Relaxed structures: InGaNAs

Films of InGaNAs with (11-20) faces were cut to different thicknesses. Each has the bulk's composition, and bare surfaces. Indices refer to the conventional cell of the ordered crystal (P3m1). The in-plane lattice was held at the bulk's, and all atoms relaxed.

The (11-20) surface of InGaNAs (P3m1), 3.8 Å film, relaxed in PBEsol (VASP):
8
Lattice="6.1889 0 0 0 6.497 0 0 0 14.8756" pbc="T T F"
As 3.831 5.28 5.96
In 6.175 5.14 6.95
N 1.055 3.391 7.026
Ga 2.864 3.515 7.282
Ga 2.864 0.267 7.593
N 1.055 0.142 7.849
In 6.175 1.891 7.926
As 3.831 2.031 8.916

The (11-20) surface of InGaNAs (P3m1), 5.6 Å film, relaxed in PBEsol (VASP):
12
Lattice="6.1889 0 0 0 6.497 0 0 0 16.7511" pbc="T T F"
As 3.738 5.647 6.092
N 1.001 3.293 6.709
Ga 2.827 3.53 6.749
In 6.17 5.102 6.808
In 0.391 2.041 8.376
As 3.912 2.071 8.376
Ga 2.891 6.316 8.376
N 0.919 6.403 8.376
In 6.17 5.102 9.944
N 1.001 3.293 10.043
Ga 2.827 3.53 10.003
As 3.738 5.647 10.659

The (11-20) surface of InGaNAs (P3m1), 7.5 Å film, relaxed in PBEsol (VASP):
16
Lattice="6.1889 0 0 0 6.497 0 0 0 18.6267" pbc="T T F"
As 3.732 5.576 5.923
N 0.999 3.39 6.938
Ga 2.826 3.587 6.895
In 6.068 5.147 6.933
Ga 2.873 6.38 8.12
N 0.93 6.437 8.32
In 0.359 2.048 8.428
As 3.874 2.085 8.47
In 0.359 5.296 10.199
As 3.874 5.334 10.156
N 0.93 3.189 10.307
Ga 2.873 3.131 10.506
N 0.999 0.142 11.689
Ga 2.826 0.339 11.732
In 6.068 1.898 11.693
As 3.732 2.328 12.703
